Relaxed structures: RuAs2

In RuAs2, every As atom was replaced by P or Sb. Each began in the structure of RuAs2, and the atoms and the lattice relaxed within its symmetry.

RuP2 (Pnnm), relaxed in LDA (SIESTA):
{"group": "Pnnm", "cell": {"a": 5.097, "b": 5.859, "c": 2.857}, "sites": [["P", "4g", 0.1619, 0.3715, 0], ["Ru", "2a", 0, 0, 0]]}

RuP2 (Pnnm), held on the lattice of RuAs2, relaxed in r2SCAN (VASP):
{"group": "Pnnm", "cell": {"a": 5.436, "b": 6.202, "c": 3.001}, "sites": [["P", "4g", 0.1672, 0.3755, 0], ["Ru", "2a", 0, 0, 0]]}

RuP2 (Pnnm), held on the lattice of RuAs2, relaxed in LDA (SIESTA):
{"group": "Pnnm", "cell": {"a": 5.441, "b": 6.172, "c": 2.965}, "sites": [["P", "4g", 0.1673, 0.3723, 0], ["Ru", "2a", 0, 0, 0]]}
